Relaxed structures: SiGe

In SiGe, every Ge atom was replaced by C or Sn. Each began in the structure of SiGe, and the atoms and the lattice relaxed within its symmetry.

SiGe (R-3m), relaxed in PBEsol (VASP):
{"group": "R-3m", "cell": {"a": 3.922, "c": 38.443}, "sites": [["Ge", "6c", 0, 0, 0.2207], ["Ge", "6c", 0, 0, 0.4682], ["Si", "6c", 0, 0, 0.0307], ["Si", "6c", 0, 0, 0.2832]]}

SiGe (R-3m), relaxed in LDA (CP2K):
{"group": "R-3m", "cell": {"a": 3.879, "c": 38.01}, "sites": [["Ge", "6c", 0, 0, 0.2204], ["Ge", "6c", 0, 0, 0.4683], ["Si", "6c", 0, 0, 0.0308], ["Si", "6c", 0, 0, 0.2829]]}

SiSn (R-3m), unstable to distortion according to a learned potential, relaxed in PBEsol (VASP):
{"group": "R-3m", "cell": {"a": 4.185, "c": 42.098}, "sites": [["Si", "6c", 0, 0, 0.028], ["Si", "6c", 0, 0, 0.2909], ["Sn", "6c", 0, 0, 0.2293], ["Sn", "6c", 0, 0, 0.4671]]}

SiSn (R-3m), unstable to distortion according to a learned potential, relaxed in LDA (CP2K):
{"group": "R-3m", "cell": {"a": 4.148, "c": 41.293}, "sites": [["Si", "6c", 0, 0, 0.0283], ["Si", "6c", 0, 0, 0.2899], ["Sn", "6c", 0, 0, 0.2279], ["Sn", "6c", 0, 0, 0.4669]]}
